Relaxed structures: TaNb5N6

A uniaxial stress strained TaNb5N6 along [100]. Positive strain is tensile. Indices refer to the conventional cell of the ordered crystal (Pmm2). On the hexagonal axes of the simpler crystal in which Nb and Ta aren't told apart, [100] is of the type <11-20>. The atoms and the rest of the lattice relaxed, so that the only stress is the imposed one.

TaNb5N6 (Pmm2), -2% uniaxial strain along [100], relaxed in PBE (GPAW):
{"group": "Pmm2", "cell": {"a": 2.894, "b": 8.661, "c": 5.15}, "sites": [["N", "1a", 0, 0, 0.3335], ["N", "1c", 0.5, 0, 0.834], ["N", "2g", 0, 0.3333, 0.3353], ["N", "2h", 0.5, 0.3337, 0.8322], ["Nb", "1d", 0.5, 0.5, 0.1672], ["Nb", "2g", 0, 0.1662, 0.6662], ["Nb", "2h", 0.5, 0.1667, 0.1663], ["Ta", "1b", 0, 0.5, 0.6653]]}

TaNb5N6 (Pmm2), -1% uniaxial strain along [100], relaxed in PBE (GPAW):
{"group": "Pmm2", "cell": {"a": 2.924, "b": 8.654, "c": 5.13}, "sites": [["N", "1a", 0, 0, 0.3332], ["N", "1c", 0.5, 0, 0.8337], ["N", "2g", 0, 0.3333, 0.3352], ["N", "2h", 0.5, 0.3337, 0.8319], ["Nb", "1d", 0.5, 0.5, 0.1674], ["Nb", "2g", 0, 0.1662, 0.6664], ["Nb", "2h", 0.5, 0.1667, 0.1665], ["Ta", "1b", 0, 0.5, 0.6656]]}

TaNb5N6 (Pmm2), +1% uniaxial strain along [100], relaxed in PBE (GPAW):
{"group": "Pmm2", "cell": {"a": 2.983, "b": 8.632, "c": 5.098}, "sites": [["N", "1a", 0, 0, 0.3329], ["N", "1c", 0.5, 0, 0.8332], ["N", "2g", 0, 0.3333, 0.3347], ["N", "2h", 0.5, 0.3337, 0.8313], ["Nb", "1d", 0.5, 0.5, 0.1677], ["Nb", "2g", 0, 0.1662, 0.667], ["Nb", "2h", 0.5, 0.1667, 0.167], ["Ta", "1b", 0, 0.5, 0.6661]]}

TaNb5N6 (Pmm2), +2% uniaxial strain along [100], relaxed in PBE (GPAW):
{"group": "Pmm2", "cell": {"a": 3.012, "b": 8.622, "c": 5.08}, "sites": [["N", "1a", 0, 0, 0.3326], ["N", "1c", 0.5, 0, 0.8331], ["N", "2g", 0, 0.3333, 0.3344], ["N", "2h", 0.5, 0.3337, 0.8311], ["Nb", "1d", 0.5, 0.5, 0.1679], ["Nb", "2g", 0, 0.1662, 0.6672], ["Nb", "2h", 0.5, 0.1667, 0.1673], ["Ta", "1b", 0, 0.5, 0.6663]]}

TaNb5N6 (Pmm2), +2% uniaxial strain along [100], other dimensions held, relaxed in PBE (GPAW):
{"group": "Pmm2", "cell": {"a": 3.012, "b": 8.643, "c": 5.116}, "sites": [["N", "1a", 0, 0, 0.3328], ["N", "1c", 0.5, 0, 0.8332], ["N", "2g", 0, 0.3333, 0.3347], ["N", "2h", 0.5, 0.3338, 0.8312], ["Nb", "1d", 0.5, 0.5, 0.1678], ["Nb", "2g", 0, 0.1662, 0.667], ["Nb", "2h", 0.5, 0.1667, 0.1671], ["Ta", "1b", 0, 0.5, 0.6661]]}
